CaCu4Zn2 (I4/mmm)

This crystal was modelled from CaAg4Zn2 (Immm) by replacing Ag by Cu.

Method
We optimised the atoms and lattice with plane-wave r2SCAN, keeping the symmetry. For comparison we relaxed it with the hybrid HSE06 and PBEsol.

Computing times, on virtual CPUs of a shared AMD EPYC server
Method | k-points | One run
r2SCAN | 9×9×9 | 54 s on 1 CPU
PBEsol | 9×9×9 | 29 s on 1 CPU
r2SCAN+SOC | 9×9×9 | 71 s on 2 CPUs
HISS | 7×7×7 | 46 s on 6 CPUs
HSE06 | 7×7×7 | 47 s on 6 CPUs
One run is the wall time to compute the 7-atom cell from scratch, at fixed geometry with those k-points, plus any analysis of its bands, orbitals and charges, which differs between methods.

The resistivity is only the part that phonons cause in a perfect, ordered crystal, by the Boltzmann equation with harmonic phonons and no thermal expansion. In tests, half of 74 compounds measured 1.1 to 2 times r2SCAN's value, or 1.2 to 2.1 times PBEsol's, in part from their defects. A quarter measured more, carbides often several times as much, and a few about a third less than was computed. The mean over directions is the inverse of the mean conductivity, and is near a polycrystal's value. HSE06 tends to make a metal's bands too wide and its moments too large, so a GGA is often nearer to measurement.

Properties
Method | Formation energy (eV/atom) | Volume per atom (Å³) | Resistivity from phonons at 300 K (mean over directions), in μΩ cm | Bulk modulus (GPa)
r2SCAN | −0.126 | 14.59 | 11.8 | n/a
HSE06 | −0.131 | 15.36 | n/a | n/a
PBEsol | −0.121 | 14.33 | 10.7 | 99

It has no band gap in r2SCAN. It has none in HISS or HSE06 either.

Stability
At 0 K, r2SCAN finds no imaginary vibration in a supercell of 56 atoms.

Structure
The crystal is tetragonal (I4/mmm). Its primitive cell in JSON:
{"lattice_angstrom": [[-2.4893, 3.2023, 3.2023], [2.4893, -3.2023, 3.2023], [2.4893, 3.2023, -3.2023]], "species": ["Ca", "Zn", "Zn", "Cu", "Cu", "Cu", "Cu"], "fractional": [[0.0, 0.0, 0.0], [0.5, 0.25, 0.75], [0.5, 0.75, 0.25], [0.6198, 0.3099, 0.3099], [0.3802, 0.6901, 0.6901], [0.0, 0.3099, 0.6901], [0.0, 0.6901, 0.3099]]}